Relaxed structures: HfZrO4

A uniaxial stress strained HfZrO4 along [001]. Positive strain is tensile. The atoms and the rest of the lattice relaxed, so that the only stress is the imposed one.

HfZrO4 (P-4m2), -1% uniaxial strain along [001], relaxed in PBEsol (VASP):
{"group": "P-4m2", "cell": {"a": 3.573, "c": 5.103}, "sites": [["Hf", "1a", 0, 0, 0], ["O", "2g", 0, 0.5, 0.2033], ["O", "2g", 0, 0.5, 0.7075], ["Zr", "1c", 0.5, 0.5, 0.5]]}

HfZrO4 (P-4m2), -2% uniaxial strain along [001], relaxed in PBEsol (VASP):
{"group": "P-4m2", "cell": {"a": 3.577, "c": 5.051}, "sites": [["Hf", "1a", 0, 0, 0], ["O", "2g", 0, 0.5, 0.2064], ["O", "2g", 0, 0.5, 0.7106], ["Zr", "1c", 0.5, 0.5, 0.5]]}

HfZrO4 (P-4m2), -3% uniaxial strain along [001], relaxed in PBEsol (VASP):
{"group": "P-4m2", "cell": {"a": 3.582, "c": 4.999}, "sites": [["Hf", "1a", 0, 0, 0], ["O", "2g", 0, 0.5, 0.2096], ["O", "2g", 0, 0.5, 0.7137], ["Zr", "1c", 0.5, 0.5, 0.5]]}

HfZrO4 (P-4m2), -3% uniaxial strain along [001], other dimensions held, relaxed in PBEsol (VASP):
{"group": "P-4m2", "cell": {"a": 3.569, "c": 4.999}, "sites": [["Hf", "1a", 0, 0, 0], ["O", "2g", 0, 0.5, 0.2104], ["O", "2g", 0, 0.5, 0.7145], ["Zr", "1c", 0.5, 0.5, 0.5]]}
